Relaxed structures: InGa5P2As4

One point defect at a time was put into InGa5P2As4: Ga vacancy (site 4 of 5); As vacancy (site 4 of 4). The perfect cell has 24 atoms. Its lattice was held, and the atoms relaxed.

InGa5P2As4 (Pmm2), relaxed in PBEsol:
{"group": "Pmm2", "cell": {"a": 3.993, "b": 3.993, "c": 17.018}, "sites": [["As", "1a", 0, 0, 0.2326], ["As", "1a", 0, 0, 0.5919], ["As", "1d", 0.5, 0.5, 0.426], ["As", "1d", 0.5, 0.5, 0.7582], ["Ga", "1b", 0, 0.5, 0.1501], ["Ga", "1b", 0, 0.5, 0.5085], ["Ga", "1b", 0, 0.5, 0.8414], ["Ga", "1c", 0.5, 0, 0.6751], ["Ga", "1c", 0.5, 0, 0.9957], ["In", "1c", 0.5, 0, 0.3292], ["P", "1a", 0, 0, 0.9185], ["P", "1d", 0.5, 0.5, 0.0729]]}

A neutral Ga vacancy (site 4 of 5) in InGa5P2As4 (Pmm2), 24-atom cell, relaxed in PBEsol:
23
Lattice="-3.993 -3.9929 0 3.993 -3.9929 0 0 -3.9929 17.0184" pbc="T T T"
Ga 0 -7.986 0.073
Ga 0 -3.993 0.073
P -0.001 -5.989 1.42
P 0.001 -1.996 1.42
Ga -1.997 -5.989 2.763
Ga 1.997 -5.989 2.761
As -1.997 -3.99 4.21
As 1.997 -3.996 4.21
Ga 0 -7.986 5.68
Ga 0 -3.993 5.68
As -0.004 -5.989 7.114
As 0.004 -1.996 7.114
Ga 1.997 -5.989 8.565
As -1.997 -7.693 9.517
As -1.997 -4.286 9.517
In 0 -7.986 11.246
In 0 -3.993 11.246
As -0.02 -9.982 12.965
As 0.02 -5.989 12.965
Ga -1.997 -5.989 14.382
Ga 1.997 -5.989 14.416
P -1.997 -7.98 15.751
P 1.997 -7.992 15.751

A neutral As vacancy (site 4 of 4) in InGa5P2As4 (Pmm2), 24-atom cell, spin-polarized, relaxed in PBEsol:
23
Lattice="-3.993 -3.9929 0 3.993 -3.9929 0 0 -3.9929 17.0184" pbc="T T T"
Ga -0.015 -0.087 0.002
P -0.015 -6.068 1.334
P -0.015 -2.095 1.324
Ga -2.019 -6.045 2.687
Ga 1.989 -6.045 2.687
As -2.029 -4.035 4.137
As 1.999 -4.035 4.137
Ga -0.015 -7.958 5.632
Ga -0.015 -4.012 5.561
As -0.015 -2.014 7.01
As -0.015 -5.932 7.09
Ga -2.067 -5.953 8.523
Ga 2.037 -5.953 8.523
As -1.713 -7.917 9.977
As 1.683 -7.917 9.977
In -0.015 -3.947 11.166
In -0.015 -7.139 12.113
As -0.015 -9.859 12.827
Ga -2.069 -6.159 14.286
Ga 2.039 -6.159 14.286
P -2.037 -8.14 15.63
P 2.007 -8.14 15.63
Ga -0.015 -8.098 16.978

A neutral As vacancy (site 4 of 4) in InGa5P2As4 (Pmm2), 24-atom cell, spin-polarized, relaxed in r2SCAN:
23
Lattice="-4.0006 -4.0003 0 4.0006 -4.0003 0 0 -4.0003 17.0693" pbc="T T T"
Ga -0.015 -0.117 0.006
P -0.015 -6.108 1.349
P -0.015 -2.127 1.333
Ga -2.022 -6.072 2.696
Ga 1.992 -6.072 2.696
As -2.029 -4.051 4.15
As 1.999 -4.051 4.15
Ga -0.015 -7.988 5.632
Ga -0.015 -3.995 5.574
As -0.015 -2.003 7.047
As -0.015 -5.938 7.066
Ga -2.029 -5.935 8.523
Ga 1.999 -5.935 8.523
As -1.722 -7.906 9.995
As 1.692 -7.906 9.995
In -0.015 -3.601 11.052
In -0.015 -7.242 12.269
As -0.015 -9.891 12.996
Ga -1.998 -6.226 14.317
Ga 1.968 -6.226 14.317
P -2.045 -8.203 15.687
P 2.015 -8.203 15.687
Ga -0.015 -8.157 17.031
